Relaxed structures: CoCu3Sn6

Films of CoCu3Sn6 with (001) faces were cut to different thicknesses. Each has the bulk's composition, and bare surfaces. Indices refer to the conventional cell of the ordered crystal (P21/c). The in-plane lattice was held at the bulk's, and all atoms relaxed.

CoCu3Sn6 (P21/c), relaxed in PBEsol:
{"group": "P2_1/c", "cell": {"a": 6.807, "b": 6.274, "c": 11.066, "beta": 124.52}, "sites": [["Co", "2a", 0, 0, 0], ["Cu", "2d", 0.5, 0, 0.5], ["Cu", "4e", 0.1864, 0.695, 0.2088], ["Sn", "4e", 0.0925, 0.6543, 0.9259], ["Sn", "4e", 0.2535, 0.128, 0.9075], ["Sn", "4e", 0.4067, 0.0536, 0.2362]]}

The (001) surface of CoCu3Sn6 (P21/c), 4.6 Å film, relaxed in r2SCAN:
10
Lattice="6.8472 0 0 0 6.3224 0 0 0 17.3069" pbc="T T F"
Sn 5.702 0.789 6.754
Sn 1.959 4.492 7.324
Cu 0.687 2.29 7.848
Sn 2.9 0.935 8.063
Co 0.545 0 8.653
Cu 3.968 3.161 8.653
Sn 5.037 5.388 9.244
Cu 0.403 4.033 9.459
Sn 5.978 1.83 9.982
Sn 2.235 5.533 10.553

The (001) surface of CoCu3Sn6 (P21/c), 4.6 Å film, relaxed in PBEsol:
10
Lattice="6.8063 0 0 0 6.2743 0 0 0 17.3069" pbc="T T F"
Sn 5.645 0.763 6.76
Sn 1.967 4.454 7.331
Cu 0.642 2.283 7.826
Sn 2.866 0.946 8.052
Co 0.542 0 8.653
Cu 3.945 3.137 8.653
Sn 5.024 5.328 9.254
Cu 0.441 3.991 9.481
Sn 5.922 1.82 9.976
Sn 2.244 5.512 10.547

The (001) surface of CoCu3Sn6 (P21/c), 9.1 Å film, relaxed in r2SCAN:
20
Lattice="6.8472 0 0 0 6.3224 0 0 0 21.8666" pbc="T T F"
Sn 5.57 6.061 6.725
Cu 0.445 1.84 7.047
Sn 2.848 0.917 7.821
Sn 1.346 4.092 7.819
Co 0.527 6.321 8.578
Cu 3.754 3.288 8.664
Sn 6.035 2.142 9.312
Sn 5.036 5.471 9.596
Cu 0.509 4.348 10.478
Sn 1.892 0.293 10.713
Sn 2.894 3.454 11.153
Cu 4.277 1.186 11.388
Sn 6.596 2.31 12.27
Sn 5.598 5.303 12.555
Cu 1.032 0.127 13.203
Co 4.258 3.16 13.288
Sn 3.44 0.931 14.048
Sn 1.938 4.078 14.045
Cu 4.341 5.002 14.82
Sn 6.063 2.9 15.142

The (001) surface of CoCu3Sn6 (P21/c), 9.1 Å film, relaxed in PBEsol:
20
Lattice="6.8063 0 0 0 6.2743 0 0 0 21.8666" pbc="T T F"
Sn 5.29 5.663 6.933
Cu 0.45 1.708 6.99
Sn 1.324 4.065 7.68
Sn 2.785 1.008 7.968
Cu 3.783 3.584 8.446
Co 0.443 6.228 8.618
Sn 5.879 2.171 9.098
Sn 5.02 5.541 9.855
Cu 0.573 4.266 10.315
Sn 1.771 0.275 10.83
Sn 2.986 3.413 11.037
Cu 4.184 1.129 11.552
Sn 6.544 2.403 12.012
Sn 5.685 5.308 12.769
Co 4.314 3.091 13.248
Cu 0.974 0.447 13.42
Sn 1.972 4.145 13.899
Sn 3.433 0.928 14.187
Sn 6.274 2.526 14.934
Cu 4.308 4.845 14.877

The (001) surface of CoCu3Sn6 (P21/c), 13.7 Å film, relaxed in r2SCAN:
30
Lattice="6.8472 0 0 0 6.3224 0 0 0 26.4264" pbc="T T F"
Sn 5.612 6.208 6.658
Cu 0.519 1.894 7.01
Sn 1.357 4.187 7.621
Sn 2.892 0.991 7.927
Co 0.57 0.042 8.548
Cu 3.74 3.397 8.603
Sn 6.044 2.201 9.251
Sn 5.13 5.484 9.529
Cu 0.577 4.345 10.296
Sn 1.779 0.321 10.778
Sn 2.882 3.502 11.115
Cu 4.257 1.229 11.244
Sn 6.569 2.423 12.255
Sn 5.308 5.371 12.594
Cu 0.817 0 13.213
Co 4.241 3.161 13.213
Sn 3.173 0.952 13.832
Sn 1.913 3.9 14.172
Cu 4.225 5.093 15.182
Sn 5.6 2.821 15.312
Sn 6.703 6.001 15.648
Cu 1.058 1.977 16.13
Sn 3.352 0.839 16.898
Sn 2.438 4.122 17.175
Cu 4.742 2.925 17.823
Co 1.064 6.28 17.878
Sn 5.589 5.331 18.5
Sn 0.278 2.135 18.806
Cu 1.116 4.428 19.416
Sn 2.87 0.115 19.769

The (001) surface of CoCu3Sn6 (P21/c), 13.7 Å film, relaxed in PBEsol:
30
Lattice="6.8063 0 0 0 6.2743 0 0 0 26.4264" pbc="T T F"
Sn 5.546 6.059 6.732
Cu 0.466 1.878 7.031
Sn 1.352 4.164 7.677
Sn 2.864 1.05 7.958
Cu 3.761 3.465 8.545
Co 0.565 0.066 8.594
Sn 5.995 2.217 9.282
Sn 5.095 5.491 9.606
Cu 0.558 4.331 10.364
Sn 1.789 0.337 10.798
Sn 2.896 3.487 11.076
Cu 4.257 1.233 11.279
Sn 6.541 2.394 12.294
Sn 5.295 5.321 12.618
Cu 0.812 0 13.213
Co 4.216 3.137 13.213
Sn 3.136 0.953 13.809
Sn 1.89 3.881 14.133
Cu 4.175 5.041 15.147
Sn 5.535 2.788 15.35
Sn 6.642 5.937 15.628
Cu 1.067 1.943 16.063
Sn 3.336 0.784 16.821
Sn 2.436 4.057 17.145
Co 1.06 6.208 17.832
Cu 4.67 2.81 17.882
Sn 5.567 5.225 18.468
Sn 0.272 2.111 18.749
Cu 1.158 4.396 19.395
Sn 2.886 0.215 19.695

The (001) surface of CoCu3Sn6 (P21/c), 18.2 Å film, relaxed in r2SCAN:
40
Lattice="6.8472 0 0 0 6.3224 0 0 0 30.9861" pbc="T T F"
Sn 5.311 5.998 6.788
Cu 0.302 1.792 6.952
Sn 1.228 4.125 7.491
Sn 2.719 1.109 7.887
Cu 3.698 3.538 8.44
Co 0.473 6.3 8.529
Sn 5.902 2.165 9.196
Sn 5.09 5.489 9.682
Cu 0.575 4.251 10.198
Sn 1.718 0.246 10.762
Sn 2.913 3.421 11.004
Cu 4.195 1.152 11.365
Sn 6.575 2.408 12.177
Sn 5.314 5.338 12.711
Co 4.266 3.103 13.153
Cu 0.785 0.075 13.261
Sn 3.144 0.951 13.938
Sn 1.977 3.995 14.003
Sn 5.549 2.749 15.288
Cu 4.19 5.018 15.288
Cu 1.14 1.857 15.699
Sn 6.628 5.91 15.698
Sn 3.354 0.834 16.983
Sn 2.186 4.112 17.048
Cu 4.546 3.236 17.725
Co 1.065 6.264 17.834
Sn 0.016 2.177 18.275
Sn 5.603 5.569 18.81
Cu 1.135 4.313 19.621
Sn 2.418 0.26 19.982
Sn 3.613 3.408 20.224
Cu 4.755 1.09 20.789
Sn 0.241 2.328 21.304
Sn 6.275 5.326 21.79
Cu 1.633 0.377 22.546
Co 4.858 3.139 22.457
Sn 2.612 4.27 23.099
Sn 4.102 0.964 23.496
Cu 5.029 4.954 24.034
Sn 0.019 2.837 24.198

The (001) surface of CoCu3Sn6 (P21/c), 18.2 Å film, relaxed in PBEsol:
40
Lattice="6.8063 0 0 0 6.2743 0 0 0 30.9861" pbc="T T F"
Sn 5.271 5.785 6.89
Cu 0.359 1.719 6.986
Sn 1.268 4.084 7.534
Sn 2.747 1.09 8.014
Cu 3.758 3.594 8.364
Co 0.471 6.227 8.604
Sn 5.865 2.157 9.17
Sn 5.07 5.476 9.799
Cu 0.577 4.189 10.215
Sn 1.693 0.217 10.852
Sn 2.946 3.399 10.947
Cu 4.163 1.137 11.425
Sn 6.542 2.419 12.153
Sn 5.305 5.316 12.802
Co 4.246 3.081 13.138
Cu 0.765 0.183 13.349
Sn 1.963 4.022 13.925
Sn 3.15 0.957 13.994
Sn 5.55 2.726 15.241
Cu 4.137 4.964 15.345
Cu 1.162 1.827 15.641
Sn 6.555 5.863 15.745
Sn 2.148 4.095 16.992
Sn 3.336 0.885 17.061
Cu 4.534 3.32 17.637
Co 1.053 6.219 17.848
Sn 6.8 2.179 18.185
Sn 5.563 5.557 18.834
Cu 1.135 4.275 19.561
Sn 2.352 0.262 20.039
Sn 3.606 3.354 20.134
Cu 4.721 1.052 20.771
Sn 0.229 2.339 21.187
Sn 6.24 5.294 21.816
Co 4.828 3.09 22.382
Cu 1.541 0.457 22.622
Sn 2.552 4.227 22.972
Sn 4.031 0.946 23.452
Cu 4.939 4.856 24
Sn 0.028 2.648 24.096
